Relaxed structures: Pb2CdSeTe2

In Pb2CdSeTe2, every Cd atom was replaced by Mg, Zn or Hg. Each began in the structure of Pb2CdSeTe2, and the atoms and the lattice relaxed within its symmetry.

Pb2MgSeTe2 (I4mm), relaxed in PBE (GPAW):
{"group": "I4mm", "cell": {"a": 4.452, "c": 18.624}, "sites": [["Mg", "2a", 0, 0, 0.1584], ["Pb", "2a", 0, 0, 0.5023], ["Pb", "2a", 0, 0, 0.8384], ["Se", "2a", 0, 0, 0.0127], ["Te", "2a", 0, 0, 0.3201], ["Te", "2a", 0, 0, 0.6682]]}

Pb2ZnSeTe2 (I4mm), unstable to distortion according to a learned potential, relaxed in PBE (GPAW):
{"group": "I4mm", "cell": {"a": 4.436, "c": 18.29}, "sites": [["Pb", "2a", 0, 0, 0.5028], ["Pb", "2a", 0, 0, 0.8388], ["Se", "2a", 0, 0, 0.0189], ["Te", "2a", 0, 0, 0.3121], ["Te", "2a", 0, 0, 0.6681], ["Zn", "2a", 0, 0, 0.1593]]}

Pb2HgSeTe2 (I4mm), unstable to distortion according to a learned potential, relaxed in PBE (GPAW):
{"group": "I4mm", "cell": {"a": 4.419, "c": 19.662}, "sites": [["Hg", "2a", 0, 0, 0.1696], ["Pb", "2a", 0, 0, 0.5003], ["Pb", "2a", 0, 0, 0.8444], ["Se", "2a", 0, 0, 0.993], ["Te", "2a", 0, 0, 0.3297], ["Te", "2a", 0, 0, 0.663]]}

Pb2ZnSeTe2 (I4mm), held on the lattice of Pb2CdSeTe2, relaxed in r2SCAN (VASP):
{"group": "I4mm", "cell": {"a": 4.455, "c": 18.686}, "sites": [["Pb", "2a", 0, 0, 0.5069], ["Pb", "2a", 0, 0, 0.8343], ["Se", "2a", 0, 0, 0.0231], ["Te", "2a", 0, 0, 0.309], ["Te", "2a", 0, 0, 0.6676], ["Zn", "2a", 0, 0, 0.1591]]}

Pb2ZnSeTe2 (I4mm), held on the lattice of Pb2CdSeTe2, relaxed in PBE (GPAW):
{"group": "I4mm", "cell": {"a": 4.473, "c": 18.758}, "sites": [["Pb", "2a", 0, 0, 0.5062], ["Pb", "2a", 0, 0, 0.8352], ["Se", "2a", 0, 0, 0.0219], ["Te", "2a", 0, 0, 0.3096], ["Te", "2a", 0, 0, 0.6679], ["Zn", "2a", 0, 0, 0.1591]]}
